Relaxed structures: Pb4CdS3Se2

Films of Pb4CdS3Se2 with (11-20) faces were cut to different thicknesses. Each has the bulk's composition, and bare surfaces. The in-plane lattice was held at the bulk's, and all atoms relaxed.

The (11-20) surface of Pb4CdS3Se2 (R3m), 4.2 Å film, relaxed in HSE06:
20
Lattice="17.3387 0.0049 0 -1.0224 7.2133 0 0 0 15.0813" pbc="T T F"
Pb 6.561 2.279 6.49
Pb 9.741 4.925 6.486
Se 14.908 5.281 6.453
Pb 2.501 6.476 6.532
Pb 13.815 0.737 6.557
S 1.421 1.946 6.644
Se 8.654 0.006 6.677
S 11.785 2.74 6.936
S 4.497 4.486 6.929
Cd -0.46 3.606 7.395
Cd 0.052 0 7.687
S 11.274 6.347 8.146
S 5.008 0.88 8.152
Se 8.143 3.613 8.405
S 0.91 5.552 8.437
Pb 3.012 2.87 8.55
Pb 13.303 4.343 8.524
Pb 10.252 1.318 8.595
Se 15.419 1.674 8.628
Pb 6.05 5.885 8.592

The (11-20) surface of Pb4CdS3Se2 (R3m), 4.2 Å film, relaxed in PBEsol:
20
Lattice="17.1245 -0.0003 0 -1.0119 7.1392 0 0 0 15.0813" pbc="T T F"
Se 14.731 5.224 6.432
Pb 6.468 2.288 6.53
Pb 9.618 4.858 6.522
Se 8.551 0.007 6.616
Pb 13.666 0.653 6.575
S 1.41 1.886 6.628
Pb 2.437 6.506 6.551
S 11.651 2.686 6.872
S 4.433 4.467 6.859
Cd -0.457 3.55 7.389
Cd -0.963 7.12 7.693
S 4.939 0.897 8.222
S 11.145 6.255 8.209
Pb 2.943 2.936 8.53
Se 8.045 3.576 8.465
Pb 13.16 4.223 8.506
S 0.904 5.456 8.454
Pb 10.124 1.289 8.559
Se 15.237 1.655 8.649
Pb 5.962 5.858 8.551

The (11-20) surface of Pb4CdS3Se2 (R3m), 4.2 Å film, relaxed in r2SCAN:
20
Lattice="17.3649 0.0077 0 -1.0228 7.216 0 0 0 15.0813" pbc="T T F"
Pb 13.837 0.745 6.547
Pb 6.565 2.295 6.479
Pb 9.752 4.927 6.471
Se 14.939 5.269 6.451
Pb 2.497 6.49 6.522
S 1.429 1.942 6.641
Se 8.669 0.008 6.68
S 11.807 2.74 6.946
S 4.504 4.493 6.933
Cd -0.46 3.598 7.396
Cd -0.971 7.206 7.685
S 5.016 0.885 8.148
S 11.295 6.348 8.135
Se 8.158 3.616 8.402
S 0.918 5.55 8.441
Pb 13.326 4.353 8.534
Pb 10.263 1.319 8.61
Se 15.45 1.661 8.63
Pb 3.008 2.882 8.559
Pb 6.053 5.903 8.603

The (11-20) surface of Pb4CdS3Se2 (R3m), 6.2 Å film, relaxed in HSE06:
30
Lattice="17.3387 0.0049 0 -1.0224 7.2133 0 0 0 17.1625" pbc="T T F"
Se 15.505 5.268 6.415
Se 7.796 7.148 6.412
Pb 13.545 0.64 6.493
Pb 6.215 2.568 6.5
Pb 9.559 5.2 6.527
Pb 2.28 6.986 6.548
S 12.025 2.634 6.61
S 4.566 4.467 6.575
S 1.275 1.517 6.711
Cd -0.407 3.264 6.737
S 4.973 1.023 8.581
Pb 10.292 1.476 8.581
Se 15.296 1.56 8.581
Pb 2.916 3.205 8.581
Se 8.03 3.633 8.581
Pb 13.513 4.111 8.581
S 1.314 5.597 8.581
Pb 6.051 6.018 8.581
S 11.178 6.288 8.581
Cd 16.264 6.796 8.581
Cd -0.407 3.264 10.426
S 1.275 1.517 10.451
S 12.025 2.634 10.553
S 4.566 4.467 10.588
Pb 9.559 5.2 10.636
Pb 2.28 6.986 10.615
Pb 13.545 0.64 10.669
Pb 6.215 2.568 10.663
Se 15.505 5.268 10.747
Se 7.796 7.148 10.75

The (11-20) surface of Pb4CdS3Se2 (R3m), 6.2 Å film, relaxed in PBEsol:
30
Lattice="17.1245 -0.0003 0 -1.0119 7.1392 0 0 0 17.1625" pbc="T T F"
Se 15.33 5.249 6.446
Se 7.673 7.117 6.443
Pb 13.352 0.688 6.488
Pb 6.134 2.495 6.52
S 11.826 2.695 6.621
S 4.483 4.435 6.594
Pb 9.467 5.159 6.55
Pb 2.314 6.726 6.571
S 1.258 1.45 6.737
Cd -0.367 3.257 6.828
S 4.909 0.929 8.581
Pb 10.157 1.501 8.581
Se 15.088 1.606 8.581
Pb 2.844 3.04 8.581
Se 7.929 3.593 8.581
Pb 13.38 4.153 8.581
S 1.222 5.386 8.581
Pb 5.979 5.944 8.581
S 11.064 6.271 8.581
Cd 16.099 6.827 8.581
Cd -0.367 3.257 10.335
S 1.258 1.45 10.425
S 11.826 2.695 10.541
Pb 6.134 2.495 10.643
S 4.483 4.435 10.569
Pb 9.467 5.159 10.612
Pb 2.314 6.726 10.591
Pb 13.352 0.688 10.675
Se 15.33 5.249 10.716
Se 7.673 7.117 10.719

The (11-20) surface of Pb4CdS3Se2 (R3m), 6.2 Å film, relaxed in r2SCAN:
30
Lattice="17.3649 0.0077 0 -1.0228 7.216 0 0 0 17.1625" pbc="T T F"
Se 15.538 5.285 6.424
Se 7.809 7.16 6.418
Pb 13.569 0.642 6.484
Pb 6.225 2.556 6.492
Pb 9.574 5.197 6.522
Pb 2.285 6.958 6.545
S 12.046 2.648 6.605
S 4.57 4.466 6.575
S 1.273 1.513 6.713
Cd -0.4 3.281 6.784
S 4.975 1.001 8.581
Pb 10.307 1.492 8.581
Se 15.314 1.579 8.581
Pb 2.916 3.19 8.581
Se 8.038 3.629 8.581
Pb 13.533 4.145 8.581
S 1.298 5.563 8.581
Pb 6.056 6.025 8.581
S 11.197 6.293 8.581
Cd 16.303 6.848 8.581
S 1.273 1.513 10.449
Cd -0.4 3.281 10.378
S 12.046 2.648 10.557
S 4.57 4.466 10.587
Pb 9.574 5.197 10.64
Pb 2.285 6.958 10.617
Pb 13.569 0.642 10.678
Pb 6.225 2.556 10.67
Se 15.538 5.285 10.739
Se 7.809 7.16 10.745

The (11-20) surface of Pb4CdS3Se2 (R3m), 8.3 Å film, relaxed in HSE06:
40
Lattice="17.3387 0.0049 0 -1.0224 7.2133 0 0 0 19.2438" pbc="T T F"
Se 15.007 5.299 6.131
Pb 13.698 0.733 6.307
Pb 6.519 2.23 6.308
Pb 9.76 4.985 6.287
Pb 2.595 6.479 6.329
Se 8.647 0.006 6.382
S 1.362 1.927 6.367
S 11.774 2.72 6.52
S 4.491 4.484 6.588
Cd -0.445 3.617 7
Cd -0.965 7.204 7.364
S 11.282 6.335 8.033
S 5.001 0.89 8.07
Se 8.147 3.613 8.17
Pb 13.397 4.239 8.228
S 0.957 5.512 8.198
Pb 10.271 1.339 8.3
Se 15.383 1.72 8.315
Pb 2.908 2.971 8.329
Pb 6.034 5.875 8.326
Pb 6.546 2.268 10.917
Pb 9.76 4.945 10.944
Se 14.872 5.326 10.929
Pb 2.397 6.578 10.915
Pb 13.909 0.633 11.016
S 1.468 1.905 11.046
Se 8.658 0.007 11.074
S 11.793 2.728 11.211
S 4.489 4.497 11.174
Cd -0.454 3.597 11.88
Cd 0.066 0.01 12.244
S 5.003 0.877 12.655
S 11.263 6.327 12.724
Pb 3.107 2.872 12.915
Se 8.135 3.613 12.862
Pb 13.186 4.34 12.937
S 0.851 5.533 12.877
Pb 6.008 5.837 12.935
Pb 10.272 1.379 12.957
Se 15.518 1.692 13.113

The (11-20) surface of Pb4CdS3Se2 (R3m), 8.3 Å film, relaxed in PBEsol:
40
Lattice="17.1245 -0.0003 0 -1.0119 7.1392 0 0 0 19.2438" pbc="T T F"
Se 14.82 5.254 6.208
Se 8.542 0.002 6.421
S 1.345 1.874 6.437
Pb 6.413 2.209 6.427
Pb 9.665 4.953 6.427
Pb 13.562 0.672 6.463
S 11.636 2.672 6.534
Pb 2.529 6.464 6.456
S 4.423 4.442 6.6
Cd -0.437 3.575 7.067
Cd -0.962 7.122 7.485
S 4.926 0.888 8.244
S 11.161 6.262 8.249
Se 8.045 3.575 8.29
Pb 13.223 4.142 8.307
S 0.921 5.429 8.327
Pb 10.146 1.335 8.363
Pb 2.859 2.987 8.41
Pb 5.944 5.81 8.38
Se 15.241 1.724 8.452
Se 14.735 5.294 10.791
Pb 2.353 6.557 10.834
Pb 13.729 0.572 10.936
S 1.427 1.86 10.917
Pb 6.45 2.24 10.864
Pb 9.64 4.905 10.88
Se 8.551 0.005 10.953
S 11.667 2.692 10.995
S 4.42 4.458 11
Cd -0.456 3.552 11.758
Cd 0.069 0.006 12.177
S 4.929 0.872 12.644
S 11.13 6.242 12.71
Pb 10.171 1.383 12.817
Pb 3.035 2.895 12.788
Se 8.036 3.571 12.822
Pb 13.056 4.242 12.78
S 0.84 5.443 12.807
Pb 5.907 5.778 12.817
Se 15.326 1.684 13.036

The (11-20) surface of Pb4CdS3Se2 (R3m), 8.3 Å film, relaxed in r2SCAN:
40
Lattice="17.3649 0.0077 0 -1.0228 7.216 0 0 0 19.2438" pbc="T T F"
Se 15.045 5.305 6.195
Pb 13.738 0.737 6.344
Pb 6.519 2.24 6.302
Pb 9.78 5.001 6.29
Se 8.662 0.009 6.396
S 1.359 1.912 6.428
Pb 2.574 6.484 6.36
S 11.788 2.707 6.517
S 4.501 4.5 6.584
Cd -0.442 3.613 7.066
Cd -0.968 7.2 7.468
S 5.009 0.892 8.085
S 11.304 6.34 8.066
Se 8.159 3.617 8.165
Pb 10.284 1.349 8.321
Pb 13.394 4.231 8.264
S 0.96 5.504 8.272
Pb 6.042 5.879 8.342
Se 15.416 1.729 8.381
Pb 2.929 2.981 8.368
Pb 6.554 2.271 10.902
Pb 9.773 4.957 10.923
Se 14.905 5.337 10.862
Pb 2.418 6.589 10.875
Pb 13.906 0.623 10.979
S 1.472 1.896 10.972
Se 8.671 0.009 11.079
S 11.816 2.732 11.178
S 4.498 4.5 11.158
Cd -0.457 3.592 11.776
Cd 0.069 0.005 12.177
S 5.013 0.892 12.659
S 11.277 6.315 12.727
Se 8.15 3.617 12.848
S 0.847 5.52 12.816
Pb 3.086 2.876 12.884
Pb 13.227 4.345 12.9
Pb 6.007 5.848 12.941
Pb 10.292 1.393 12.954
Se 15.556 1.697 13.048
